Crystal record: Sr3LaSi8 (C222)

This crystal was modelled from SrSi2 (I41/amd) by replacing 25% of the Sr by La in an ordered pattern.

The geometry is from LDA (VASP, 450 eV cutoff) under symmetry constraints. Values from the machine-learned potential MACE-MPA-0 follow a separate relaxation.

Computing times, on virtual CPUs of a shared server
Method | k-points | One run
LDA (VASP) | 6×6×6 | 2.6 min on 4 CPUs
MACE-MPA-0 | n/a | under 1 s on 1 CPU
One run is the wall time to compute the 12-atom cell from scratch, at fixed geometry with those k-points, plus any analysis of its bands, orbitals and charges, which differs between methods.

The density of states is a broadened average over interpolated bands, and can be 20% or more from the value at the Fermi level itself.

Method | Formation energy (eV/atom) | Volume per atom (Å³) | Bulk modulus (GPa) | Density of states within 0.4 eV of E_F (states/eV per atom)
LDA | −0.532 | 21.36 | n/a | 0.30
MACE-MPA-0 | −0.432 | 22.34 | 63 | n/a

It has no band gap in LDA.

At 0 K, MACE-MPA-0 finds no imaginary vibration in a supercell of 48 atoms. Its LDA energy of mixing from SrSi2 and LaSi2 in the I41/amd structure is −6 meV/atom.

{"space_group": "C222 (No. 21)", "abc_angstrom": [6.145, 13.566, 6.149], "angles": [90, 90, 90], "sites": [["Si", "4h", 0, 0.0844, 0.5], ["Si", "4g", 0, 0.4155, 0], ["Si", "8l", 0.2509, 0.1645, 0.7478], ["La", "2c", 0, 0.5, 0.5], ["Sr", "2a", 0, 0, 0], ["Sr", "4k", 0.25, 0.25, 0.249]]}